Relaxed structures from a DFT study of Be on B's site in BN (F-43m)

They can include metastable forms and reference structures, such as a clean host or a free molecule. Learned potentials proposed many of the starting structures, and made any amorphous part.

A periodic cell (63 B, 1 Be and 64 N atoms, charge +1), relaxed in HSE06:
128
Lattice="-7.2194 0 7.2194 0 7.2194 7.2194 -7.2194 7.2194 0" pbc="T T T"
N -2.71 2.707 2.71
N -4.515 4.512 2.71
N -6.319 6.317 2.715
N -8.123 8.121 2.714
B -1.807 1.804 3.605
B -3.613 3.609 3.605
B -5.418 5.415 3.607
B -7.222 7.219 3.605
N -4.516 2.706 4.516
N -6.319 4.511 4.516
N -2.709 4.513 4.516
N -8.125 6.316 4.517
N -4.513 6.317 4.516
N -9.931 8.122 4.516
N -6.318 8.123 4.516
N -8.125 9.927 4.515
B -3.615 1.802 5.411
B -5.42 3.607 5.412
B -1.805 3.612 5.411
B -7.222 5.413 5.413
B -3.61 5.417 5.412
B -9.028 7.22 5.412
B -5.416 7.219 5.412
B -7.221 9.026 5.412
N -6.321 2.706 6.322
N -8.125 4.512 6.32
N -4.514 4.511 6.32
N -9.929 6.316 6.319
N -6.319 6.317 6.319
N -2.707 6.319 6.321
N -11.735 8.12 6.321
N -8.124 8.122 6.319
N -4.514 8.122 6.319
N -9.929 9.927 6.319
N -6.319 9.927 6.319
N -8.123 11.734 6.32
B -5.424 1.798 7.215
B -7.223 3.605 7.216
B -3.612 3.609 7.209
B -9.028 5.413 7.217
B -5.417 5.414 7.217
B -1.801 5.42 7.217
B -10.835 7.218 7.216
B -7.222 7.219 7.216
B -3.607 7.22 7.216
B -9.027 9.024 7.216
B -5.416 9.025 7.216
B -7.221 10.834 7.216
N -8.121 2.707 8.125
N -9.929 4.512 8.126
N -6.319 4.511 8.124
N -11.733 6.319 8.125
N -8.124 6.317 8.124
N -4.515 6.316 8.124
N -9.928 8.122 8.124
N -6.319 8.121 8.123
N -2.709 8.12 8.125
N -11.726 9.934 8.13
N -8.124 9.926 8.124
N -4.515 9.926 8.125
N -9.937 11.724 8.13
N -6.322 11.73 8.125
N -13.486 8.173 8.187
N -8.175 13.486 8.187
B -9.025 3.607 9.018
B -5.417 3.61 9.021
B -10.834 5.416 9.019
B -7.222 5.413 9.022
B -3.612 5.416 9.02
B -12.636 7.228 9.019
B -9.027 7.218 9.021
B -5.417 7.219 9.021
B -14.431 9.024 9.02
B -10.831 9.023 9.021
B -7.221 9.024 9.021
B -3.61 9.022 9.019
B -9.026 10.828 9.02
B -5.419 10.83 9.019
B -7.233 12.634 9.019
B -9.027 14.428 9.02
N -8.124 4.512 9.929
N -9.928 6.316 9.93
N -6.319 6.316 9.928
N -11.723 8.125 9.942
N -8.124 8.122 9.927
N -4.516 8.121 9.929
N -13.535 9.937 9.941
N -9.929 9.928 9.93
N -6.32 9.926 9.929
N -11.733 11.732 9.93
N -8.127 11.721 9.941
N -9.94 13.533 9.943
B -7.22 3.61 10.826
B -9.024 5.416 10.826
B -5.416 5.414 10.824
B -10.831 7.219 10.826
B -7.223 7.219 10.826
B -3.613 7.219 10.826
B -12.634 9.026 10.827
B -9.028 9.024 10.824
B -5.42 9.022 10.825
B -10.832 10.829 10.825
B -7.223 10.828 10.826
B -9.028 12.632 10.827
N -8.122 6.318 11.735
N -9.936 8.123 11.726
N -6.322 8.119 11.733
N -11.732 9.928 11.736
N -8.125 9.934 11.726
N -13.539 11.724 11.726
N -9.931 11.731 11.736
N -11.728 13.535 11.726
B -9.024 7.236 12.626
B -10.83 9.026 12.631
B -7.24 9.021 12.626
B -12.635 10.83 12.63
B -9.028 10.828 12.629
B -14.424 12.636 12.626
B -10.833 12.633 12.63
B -12.639 14.423 12.626
N -8.171 8.17 13.497
N -9.938 9.937 13.54
N -11.726 11.723 13.54
N -13.493 13.489 13.497
Be -7.223 7.217 14.416
B -9.026 9.024 14.417
B -10.832 10.829 14.432
B -12.638 12.634 14.418

A periodic cell (64 B and 64 N atoms), relaxed in DD-RSH-CAM:
128
Lattice="-7.2194 0 7.2194 0 7.2194 7.2194 -7.2194 7.2194 0" pbc="T T T"
B 0 0 0.001
B -1.805 1.805 0.001
B -3.61 3.61 0.001
B -5.415 5.415 0.001
B -1.805 0 1.806
B -3.61 1.805 1.806
B 0 1.805 1.806
B -5.415 3.61 1.806
B -1.805 3.61 1.806
B -7.219 5.415 1.806
B -3.61 5.415 1.806
B -5.415 7.219 1.806
N -2.707 2.707 2.706
N -4.512 4.512 2.707
N -6.317 6.317 2.707
N -8.122 8.122 2.707
B -3.61 0 3.61
B -5.415 1.805 3.61
B -1.805 1.805 3.61
B -7.219 3.61 3.611
B -3.61 3.61 3.61
B 0 3.61 3.61
B -9.024 5.415 3.61
B -5.415 5.415 3.61
B -1.805 5.415 3.61
B -7.219 7.219 3.61
B -3.61 7.219 3.61
B -5.415 9.024 3.61
N -4.512 2.707 4.511
N -6.317 4.512 4.511
N -2.707 4.512 4.511
N -8.122 6.317 4.511
N -4.512 6.317 4.511
N -9.927 8.122 4.511
N -6.317 8.122 4.511
N -8.122 9.927 4.511
B -5.415 0 5.415
B -7.219 1.805 5.415
B -3.61 1.805 5.415
B -9.024 3.61 5.415
B -5.415 3.61 5.415
B -1.805 3.61 5.415
B -10.829 5.415 5.415
B -7.219 5.415 5.415
B -3.61 5.415 5.415
B 0 5.415 5.415
B -9.024 7.219 5.415
B -5.415 7.219 5.415
B -1.805 7.219 5.415
B -7.219 9.024 5.415
B -3.61 9.024 5.415
B -5.415 10.829 5.415
N -6.317 2.707 6.316
N -8.122 4.512 6.316
N -4.512 4.512 6.316
N -9.927 6.317 6.316
N -6.317 6.317 6.316
N -2.707 6.317 6.316
N -11.731 8.122 6.316
N -8.122 8.122 6.316
N -4.512 8.122 6.316
N -9.927 9.927 6.316
N -6.317 9.927 6.316
N -8.122 11.731 6.316
B -5.415 1.805 7.22
B -7.219 3.61 7.22
B -3.61 3.61 7.22
B -9.024 5.415 7.22
B -5.415 5.415 7.22
B -1.805 5.415 7.22
B -10.829 7.219 7.22
B -7.219 7.219 7.22
B -3.61 7.219 7.22
B -9.024 9.024 7.22
B -5.415 9.024 7.22
B -7.219 10.829 7.22
N -8.122 2.707 8.121
N -9.927 4.512 8.121
N -6.317 4.512 8.121
N -11.731 6.317 8.121
N -8.122 6.317 8.121
N -4.512 6.317 8.121
N -13.536 8.122 8.121
N -9.927 8.122 8.121
N -6.317 8.122 8.121
N -2.707 8.122 8.121
N -11.731 9.927 8.121
N -8.122 9.927 8.121
N -4.512 9.927 8.121
N -9.927 11.731 8.121
N -6.317 11.731 8.121
N -8.122 13.536 8.121
B -5.415 3.61 9.025
B -7.219 5.415 9.025
B -3.61 5.415 9.025
B -9.024 7.219 9.025
B -5.415 7.219 9.025
B -10.829 9.024 9.025
B -7.219 9.024 9.025
B -9.024 10.829 9.025
N -8.122 4.512 9.926
N -9.927 6.317 9.926
N -6.317 6.317 9.926
N -11.731 8.122 9.926
N -8.122 8.122 9.926
N -4.512 8.122 9.926
N -13.536 9.927 9.926
N -9.927 9.927 9.926
N -6.317 9.927 9.926
N -11.731 11.731 9.926
N -8.122 11.731 9.926
N -9.927 13.536 9.926
B -5.415 5.415 10.83
B -7.219 7.219 10.83
B -9.024 9.024 10.83
B -10.829 10.829 10.83
N -8.122 6.317 11.731
N -9.927 8.122 11.731
N -6.317 8.122 11.731
N -11.731 9.927 11.731
N -8.122 9.927 11.731
N -13.536 11.731 11.731
N -9.927 11.732 11.731
N -11.731 13.536 11.731
N -8.122 8.122 13.536
N -9.927 9.927 13.536
N -11.731 11.731 13.536
N -13.536 13.536 13.536

A periodic cell (63 B, 1 Be and 64 N atoms, net moment 1 μB), relaxed in DD-RSH-CAM:
128
Lattice="-7.2194 0 7.2194 0 7.2194 7.2194 -7.2194 7.2194 0" pbc="T T T"
B -3.606 1.803 1.802
B -5.415 3.611 1.803
N -2.706 2.707 2.709
N -4.51 4.513 2.708
N -6.316 6.318 2.714
N -8.118 8.121 2.715
B -7.221 3.609 3.611
B -3.608 3.611 3.61
B -9.025 5.413 3.613
B -5.413 5.415 3.61
B -10.828 7.218 3.611
B -7.218 7.218 3.61
B -9.021 9.025 3.61
N -4.511 2.706 4.515
N -6.316 4.512 4.515
N -2.705 4.515 4.515
N -8.122 6.316 4.517
N -4.509 6.317 4.515
N -9.924 8.121 4.514
N -6.315 8.122 4.516
N -8.119 9.929 4.515
B -9.025 3.61 5.414
B -5.415 3.607 5.415
B -10.828 5.413 5.415
B -7.218 5.414 5.417
B -3.605 5.418 5.417
B -9.023 7.22 5.418
B -5.411 7.22 5.416
B -10.83 9.021 5.416
B -7.217 9.026 5.415
B -9.02 10.833 5.416
N -6.319 2.708 6.321
N -8.121 4.513 6.318
N -4.51 4.512 6.32
N -9.924 6.315 6.318
N -6.315 6.318 6.319
N -2.705 6.321 6.322
N -11.73 8.118 6.321
N -8.119 8.123 6.319
N -4.512 8.123 6.318
N -9.926 9.927 6.32
N -6.315 9.926 6.318
N -8.117 11.732 6.322
B -7.219 3.608 7.221
B -3.607 3.61 7.216
B -9.023 5.414 7.221
B -5.412 5.415 7.22
B -10.83 7.218 7.22
B -7.219 7.219 7.221
B -3.606 7.221 7.221
B -12.638 9.019 7.22
B -9.023 9.024 7.22
B -5.412 9.026 7.221
B -7.216 10.832 7.221
B -9.016 12.64 7.221
N -8.119 2.709 8.122
N -9.925 4.512 8.123
N -6.314 4.515 8.124
N -11.73 6.319 8.122
N -8.12 6.317 8.123
N -4.512 6.317 8.124
N -9.924 8.122 8.124
N -6.316 8.122 8.121
N -2.707 8.12 8.123
N -11.723 9.934 8.131
N -8.121 9.925 8.123
N -4.51 9.928 8.123
N -9.93 11.725 8.132
N -6.316 11.731 8.123
N -13.483 8.175 8.189
N -8.172 13.485 8.19
B -9.021 3.609 9.023
B -5.414 3.613 9.025
B -10.829 5.418 9.022
B -7.218 5.415 9.027
B -3.61 5.416 9.025
B -12.631 7.23 9.024
B -9.023 7.218 9.026
B -5.413 7.222 9.025
B -14.426 9.027 9.025
B -10.826 9.023 9.025
B -7.217 9.024 9.026
B -9.022 10.826 9.026
B -7.229 12.632 9.025
B -9.024 14.428 9.025
N -8.119 4.512 9.929
N -9.925 6.318 9.93
N -6.314 6.317 9.926
N -11.72 8.127 9.94
N -8.121 8.123 9.926
N -4.51 8.122 9.928
N -13.53 9.938 9.941
N -9.926 9.927 9.93
N -6.316 9.926 9.929
N -11.729 11.732 9.929
N -8.124 11.721 9.941
N -9.935 13.533 9.941
B -9.018 5.418 10.831
B -10.827 7.223 10.831
B -7.217 7.22 10.83
B -12.63 9.027 10.834
B -9.023 9.026 10.829
B -5.416 9.021 10.831
B -14.433 10.831 10.831
B -10.827 10.83 10.829
B -12.632 12.633 10.829
N -8.117 6.321 11.733
N -9.932 8.125 11.724
N -6.318 8.119 11.732
N -11.727 9.928 11.734
N -8.122 9.936 11.725
N -13.532 11.724 11.726
N -9.927 11.731 11.734
N -11.721 13.533 11.723
B -9.02 7.239 12.631
B -10.827 9.026 12.634
B -7.237 9.022 12.63
B -12.63 10.829 12.634
B -14.418 12.637 12.631
B -12.634 14.42 12.63
N -8.169 8.172 13.493
N -9.934 9.936 13.536
N -11.72 11.721 13.537
N -13.486 13.489 13.494
Be -7.218 7.22 14.417
B -9.023 9.024 14.42
B -10.827 10.829 14.435
B -12.632 12.633 14.419

A periodic cell (63 B, 1 Be and 64 N atoms, charge -1), relaxed in DD-RSH-CAM:
128
Lattice="-7.2194 0 7.2194 0 7.2194 7.2194 -7.2194 7.2194 0" pbc="T T T"
Be 0 0.001 0.001
B -1.803 3.605 1.802
N -2.708 2.706 2.706
N -4.512 4.513 2.705
N -6.317 6.317 2.707
N -8.12 8.119 2.708
B -3.61 3.609 3.61
B -5.417 5.417 3.607
B -7.22 7.217 3.604
B -9.02 9.021 3.607
N -4.511 2.706 4.512
N -6.317 4.511 4.511
N -2.708 4.513 4.511
N -8.123 6.316 4.513
N -4.511 6.315 4.512
N -9.925 8.12 4.511
N -6.317 8.12 4.511
N -8.123 9.927 4.512
B -5.418 3.605 5.417
B -7.22 5.412 5.414
B -3.606 5.416 5.421
B -9.026 7.218 5.416
B -5.413 7.219 5.413
B -10.832 9.018 5.418
B -7.218 9.026 5.412
B -9.023 10.833 5.419
N -6.319 2.709 6.318
N -8.122 4.512 6.315
N -4.514 4.51 6.316
N -9.926 6.314 6.315
N -6.317 6.317 6.316
N -2.707 6.317 6.318
N -11.73 8.118 6.318
N -8.12 8.122 6.315
N -4.513 8.121 6.316
N -9.927 9.925 6.316
N -6.317 9.926 6.315
N -8.122 11.73 6.317
B -7.218 3.604 7.221
B -9.026 5.412 7.22
B -5.413 5.413 7.221
B -10.833 7.218 7.22
B -7.22 7.219 7.221
B -3.604 7.217 7.221
B -12.636 9.021 7.237
B -9.025 9.025 7.22
B -5.412 9.026 7.219
B -10.829 10.828 7.225
B -7.22 10.836 7.221
B -9.02 12.637 7.242
N -8.12 2.709 8.119
N -9.928 4.513 8.121
N -6.316 4.513 8.122
N -11.733 6.321 8.119
N -8.121 6.315 8.121
N -4.513 6.315 8.123
N -9.926 8.123 8.122
N -6.317 8.123 8.119
N -2.708 8.118 8.119
N -11.723 9.936 8.12
N -8.122 9.925 8.121
N -4.513 9.927 8.121
N -9.935 11.72 8.121
N -6.318 11.731 8.12
N -13.488 8.173 8.168
N -8.169 13.489 8.169
B -10.833 5.42 9.021
B -7.218 5.413 9.027
B -12.64 7.241 9.021
B -9.026 7.219 9.026
B -5.414 7.219 9.026
B -14.421 9.02 9.022
B -10.832 9.027 9.027
B -7.221 9.025 9.027
B -3.606 9.02 9.021
B -12.631 10.827 9.028
B -9.027 10.829 9.028
B -5.418 10.832 9.022
B -10.827 12.631 9.027
B -7.24 12.638 9.022
B -9.021 14.418 9.023
N -8.121 4.51 9.925
N -9.925 6.317 9.927
N -6.315 6.315 9.925
N -11.723 8.122 9.935
N -8.124 8.122 9.925
N -4.512 8.122 9.925
N -13.536 9.935 9.934
N -9.928 9.925 9.926
N -6.318 9.926 9.926
N -11.731 11.731 9.925
N -8.121 11.721 9.935
N -9.937 13.536 9.936
B -9.019 5.417 10.834
B -10.83 7.225 10.83
B -7.219 7.218 10.834
B -12.632 9.026 10.83
B -9.026 9.027 10.832
B -5.418 9.021 10.833
B -14.432 10.827 10.83
B -10.829 10.829 10.829
B -7.226 10.828 10.831
B -12.632 12.63 10.832
B -9.026 12.631 10.828
B -10.829 14.434 10.83
N -8.119 6.319 11.73
N -9.934 8.121 11.721
N -6.319 8.119 11.729
N -11.729 9.926 11.73
N -8.123 9.934 11.723
N -13.536 11.721 11.722
N -9.927 11.732 11.73
N -11.722 13.534 11.72
B -9.02 7.238 12.639
B -10.827 9.024 12.633
B -7.237 9.02 12.638
B -12.631 10.829 12.632
B -9.027 10.829 12.632
B -14.419 12.637 12.639
B -10.832 12.63 12.633
B -12.636 14.419 12.636
N -8.17 8.171 13.485
N -9.934 9.934 13.534
N -11.722 11.721 13.536
N -13.487 13.489 13.486
B -9.02 9.019 14.421
B -10.828 10.827 14.434
B -12.638 12.638 14.42

A periodic cell (63 B, 1 Be and 64 N atoms, net moment 1 μB), relaxed in DD-RSH-CAM:
128
Lattice="-7.2194 0 7.2194 0 7.2194 7.2194 -7.2194 7.2194 0" pbc="T T T"
B -0.011 1.815 1.817
B -1.806 3.609 1.804
B -3.61 5.412 1.804
B -5.405 7.205 1.815
N -2.707 2.706 2.705
N -4.512 4.511 2.706
N -6.316 6.316 2.708
N -8.122 8.122 2.708
B -1.807 1.804 3.611
B -3.61 3.608 3.609
B -0.004 3.613 3.615
B -5.415 5.412 3.611
B -1.804 5.415 3.611
B -7.218 7.22 3.611
B -3.606 7.214 3.614
B -5.413 9.025 3.618
N -4.513 2.706 4.51
N -6.317 4.511 4.511
N -2.706 4.512 4.511
N -8.121 6.316 4.511
N -4.511 6.315 4.512
N -9.927 8.121 4.511
N -6.316 8.122 4.513
N -8.123 9.927 4.512
B -3.61 1.803 5.413
B -5.416 3.609 5.412
B -1.803 3.611 5.415
B -7.219 5.413 5.416
B -3.607 5.414 5.415
B -9.025 7.219 5.416
B -5.413 7.219 5.417
B -7.22 9.025 5.417
B -3.611 9.025 5.416
B -5.413 10.827 5.416
N -6.318 2.706 6.314
N -8.121 4.51 6.316
N -4.511 4.511 6.315
N -9.928 6.316 6.316
N -6.316 6.316 6.316
N -2.706 6.318 6.317
N -11.732 8.12 6.315
N -8.122 8.122 6.316
N -4.512 8.12 6.316
N -9.927 9.927 6.315
N -6.317 9.925 6.316
N -8.12 11.731 6.317
Be -0.063 7.153 7.148
B -5.411 1.808 7.199
B -7.219 3.608 7.221
B -3.607 3.612 7.21
B -9.024 5.414 7.22
B -5.413 5.414 7.22
B -10.83 7.219 7.221
B -7.219 7.219 7.22
B -3.607 7.22 7.222
B -9.024 9.024 7.22
B -5.414 9.024 7.221
B -7.218 10.83 7.222
B -3.611 10.827 7.215
B -9.027 12.629 7.224
N -8.121 2.706 8.121
N -9.927 4.511 8.12
N -6.316 4.512 8.121
N -11.732 6.316 8.121
N -8.121 6.316 8.121
N -4.513 6.316 8.12
N -9.926 8.122 8.121
N -6.317 8.12 8.12
N -2.707 8.119 8.119
N -11.722 9.935 8.13
N -8.122 9.925 8.12
N -4.512 9.925 8.121
N -9.934 11.723 8.126
N -6.319 11.73 8.119
N -13.446 8.212 8.216
N -8.163 13.494 8.182
B -5.415 3.615 9.027
B -7.22 5.414 9.026
B -3.612 5.415 9.027
B -9.024 7.218 9.026
B -5.414 7.219 9.025
B -10.823 9.023 9.027
B -7.219 9.024 9.025
B -3.609 9.02 9.022
B -9.023 10.826 9.027
B -5.417 10.829 9.022
B -7.235 12.627 9.027
B -9.03 14.422 9.027
N -8.122 4.512 9.926
N -9.927 6.315 9.926
N -6.317 6.316 9.924
N -11.72 8.127 9.938
N -8.122 8.121 9.923
N -4.512 8.121 9.925
N -13.53 9.938 9.938
N -9.926 9.926 9.926
N -6.317 9.926 9.925
N -11.731 11.731 9.926
N -8.123 11.722 9.935
N -9.935 13.534 9.935
B -5.414 5.414 10.828
B -7.218 7.219 10.83
B -9.023 9.024 10.828
B -5.417 9.02 10.829
B -10.829 10.828 10.83
B -7.224 10.827 10.829
B -9.026 12.631 10.831
B -10.83 14.433 10.829
N -8.12 6.318 11.729
N -9.934 8.124 11.723
N -6.319 8.119 11.728
N -11.731 9.927 11.731
N -8.123 9.935 11.721
N -13.534 11.723 11.722
N -9.928 11.73 11.73
N -11.723 13.534 11.721
B -9.028 7.23 12.628
B -7.238 9.023 12.626
B -9.026 10.829 12.632
B -14.426 12.629 12.628
B -10.829 12.631 12.632
B -12.634 14.419 12.626
N -8.165 8.177 13.491
N -9.935 9.935 13.535
N -11.723 11.722 13.534
N -13.482 13.491 13.49
B -9.029 9.024 14.422
B -12.634 12.628 14.422

A periodic cell (63 B, 1 Be and 64 N atoms, charge +1), relaxed in DD-RSH-CAM:
128
Lattice="-7.2194 0 7.2194 0 7.2194 7.2194 -7.2194 7.2194 0" pbc="T T T"
B -3.613 5.415 1.8
N -2.709 2.706 2.71
N -4.515 4.512 2.71
N -6.32 6.318 2.716
N -8.124 8.121 2.716
B -1.807 1.806 3.608
B -3.612 3.609 3.604
B -5.418 5.414 3.606
B -7.221 7.22 3.606
B -3.611 7.219 3.608
B -5.416 9.025 3.608
N -4.515 2.706 4.515
N -6.32 4.511 4.516
N -2.709 4.513 4.516
N -8.125 6.315 4.516
N -4.514 6.317 4.516
N -9.93 8.12 4.516
N -6.318 8.123 4.518
N -8.123 9.928 4.518
B -3.615 1.802 5.41
B -5.42 3.606 5.41
B -1.805 3.613 5.411
B -7.222 5.413 5.413
B -3.609 5.417 5.41
B -9.027 7.218 5.413
B -5.415 7.219 5.414
B -7.222 9.024 5.414
N -6.322 2.707 6.322
N -8.124 4.511 6.319
N -4.514 4.512 6.32
N -9.93 6.317 6.32
N -6.319 6.317 6.319
N -2.71 6.319 6.323
N -11.736 8.12 6.322
N -8.125 8.121 6.32
N -4.514 8.123 6.319
N -9.93 9.926 6.321
N -6.319 9.926 6.319
N -8.121 11.731 6.323
B -5.425 1.798 7.214
B -7.223 3.606 7.217
B -3.612 3.61 7.207
B -9.028 5.413 7.216
B -5.417 5.415 7.217
B -1.8 5.421 7.213
B -10.837 7.218 7.217
B -7.221 7.219 7.218
B -3.61 7.221 7.217
B -9.027 9.024 7.218
B -5.416 9.025 7.217
B -7.219 10.831 7.218
N -8.123 2.709 8.125
N -9.928 4.513 8.123
N -6.319 4.513 8.124
N -11.733 6.318 8.126
N -8.125 6.317 8.122
N -4.514 6.316 8.125
N -9.93 8.122 8.124
N -6.32 8.122 8.124
N -2.712 8.12 8.125
N -11.726 9.934 8.133
N -8.125 9.926 8.125
N -4.515 9.926 8.124
N -9.935 11.724 8.132
N -6.321 11.731 8.124
N -13.487 8.174 8.191
N -8.175 13.483 8.191
B -7.213 1.806 9.02
B -9.026 3.609 9.02
B -5.42 3.611 9.02
B -7.223 5.415 9.021
B -3.614 5.415 9.021
B -12.636 7.229 9.019
B -9.026 7.219 9.021
B -5.417 7.221 9.021
B -1.807 7.21 9.018
B -10.831 9.022 9.02
B -7.222 9.024 9.022
B -3.611 9.024 9.019
B -9.025 10.827 9.021
B -5.418 10.831 9.018
B -7.232 12.631 9.02
N -8.123 4.514 9.929
N -9.928 6.319 9.928
N -6.319 6.316 9.927
N -11.722 8.125 9.943
N -8.125 8.122 9.928
N -4.515 8.121 9.929
N -13.536 9.939 9.943
N -9.93 9.926 9.93
N -6.319 9.926 9.929
N -11.734 11.73 9.931
N -8.128 11.72 9.943
N -9.94 13.533 9.941
B -7.222 3.612 10.827
B -9.025 5.417 10.825
B -5.416 5.415 10.824
B -7.22 7.22 10.825
B -3.613 7.218 10.826
B -9.027 9.025 10.825
B -5.419 9.022 10.826
B -10.831 10.829 10.825
B -7.223 10.827 10.826
B -9.029 12.633 10.828
N -8.121 6.32 11.732
N -9.935 8.124 11.726
N -6.321 8.119 11.735
N -11.733 9.928 11.734
N -8.127 9.935 11.726
N -13.536 11.723 11.726
N -9.93 11.73 11.735
N -11.725 13.533 11.726
B -9.025 7.235 12.625
B -10.832 9.026 12.629
B -7.241 9.022 12.624
B -12.634 10.829 12.63
B -9.03 10.828 12.631
B -14.424 12.636 12.624
B -10.831 12.632 12.63
B -12.638 14.42 12.624
N -8.172 8.17 13.495
N -9.938 9.934 13.54
N -11.724 11.721 13.539
N -13.491 13.487 13.496
Be -7.223 7.217 14.409
B -9.026 9.023 14.417
B -10.831 10.828 14.432
B -12.635 12.633 14.416
